Relaxed structures: Mg14MnGa

One point defect at a time was put into Mg14MnGa: Mn-on-Mg antisite (next to 12 Mg); N interstitial. The perfect cell has 48 atoms. Its lattice was held, and the atoms relaxed.

A neutral Mn-on-Mg antisite (next to 12 Mg) in Mg14MnGa (P-6m2), 48-atom cell, spin-polarized, relaxed in r2SCAN:
{"group": "P31m", "cell": {"a": 10.877, "c": 10.03}, "sites": [["Ga", "3c", 0, 0.6664, 0.5008], ["Mg", "1a", 0, 0, 0.751], ["Mg", "2b", "1/3", "2/3", 0.2487], ["Mg", "2b", "1/3", "2/3", 0.7514], ["Mg", "3c", 0, 0.1622, 0.4949], ["Mg", "3c", 0, 0.1638, 0.0041], ["Mg", "3c", 0, 0.5042, 0.7501], ["Mg", "3c", 0, 0.5043, 0.2508], ["Mg", "6d", 0.1599, 0.8323, 0.2496], ["Mg", "6d", 0.1626, 0.8307, 0.7504], ["Mg", "6d", 0.1658, 0.4981, 0.0003], ["Mg", "6d", 0.1683, 0.4993, 0.4997], ["Mn", "1a", 0, 0, 0.2472], ["Mn", "3c", 0, 0.6661, 0.9999]]}

A neutral Mn-on-Mg antisite (next to 12 Mg) in Mg14MnGa (P-6m2), 48-atom cell, spin-polarized, relaxed in PBEsol:
{"group": "P31m", "cell": {"a": 10.837, "c": 9.938}, "sites": [["Ga", "3c", 0, 0.6662, 0.5012], ["Mg", "1a", 0, 0, 0.7494], ["Mg", "2b", "1/3", "2/3", 0.2497], ["Mg", "2b", "1/3", "2/3", 0.7506], ["Mg", "3c", 0, 0.1611, 0.492], ["Mg", "3c", 0, 0.1618, 0.0055], ["Mg", "3c", 0, 0.5056, 0.7534], ["Mg", "3c", 0, 0.5059, 0.2479], ["Mg", "6d", 0.1574, 0.8323, 0.2469], ["Mg", "6d", 0.1611, 0.8301, 0.7532], ["Mg", "6d", 0.1668, 0.4977, 0.0007], ["Mg", "6d", 0.1676, 0.4979, 0.4996], ["Mn", "1a", 0, 0, 0.2472], ["Mn", "3c", 0, 0.6659, 0.9999]]}

A neutral N interstitial in Mg14MnGa (P-6m2), 48-atom cell, spin-polarized, relaxed in r2SCAN:
{"group": "P31m", "cell": {"a": 10.877, "c": 10.03}, "sites": [["Ga", "3c", 0, 0.3392, 0.4975], ["Mg", "3c", 0, 0.1627, 0.744], ["Mg", "3c", 0, 0.1712, 0.248], ["Mg", "3c", 0, 0.6596, 0.7547], ["Mg", "3c", 0, 0.6689, 0.2499], ["Mg", "3c", 0, 0.8331, 0.9989], ["Mg", "3c", 0, 0.839, 0.503], ["Mg", "6d", 0.1626, 0.497, 0.2507], ["Mg", "6d", 0.1633, 0.4928, 0.7505], ["Mg", "6d", 0.1655, 0.6682, 0.5008], ["Mg", "6d", 0.1672, 0.6651, 0.0018], ["Mn", "3c", 0, 0.3324, 0.9987], ["N", "1a", 0, 0, 0.6236]]}

A neutral N interstitial in Mg14MnGa (P-6m2), 48-atom cell, spin-polarized, relaxed in PBEsol:
{"group": "P31m", "cell": {"a": 10.837, "c": 9.938}, "sites": [["Ga", "3c", 0, 0.3391, 0.4973], ["Mg", "3c", 0, 0.1646, 0.7474], ["Mg", "3c", 0, 0.1724, 0.2459], ["Mg", "3c", 0, 0.6595, 0.7534], ["Mg", "3c", 0, 0.6684, 0.2508], ["Mg", "3c", 0, 0.8324, 0.9995], ["Mg", "3c", 0, 0.8385, 0.503], ["Mg", "6d", 0.1615, 0.4957, 0.2477], ["Mg", "6d", 0.162, 0.4914, 0.7531], ["Mg", "6d", 0.1663, 0.668, 0.5006], ["Mg", "6d", 0.1665, 0.6646, 0.0014], ["Mn", "3c", 0, 0.3321, 0.9984], ["N", "1a", 0, 0, 0.6265]]}
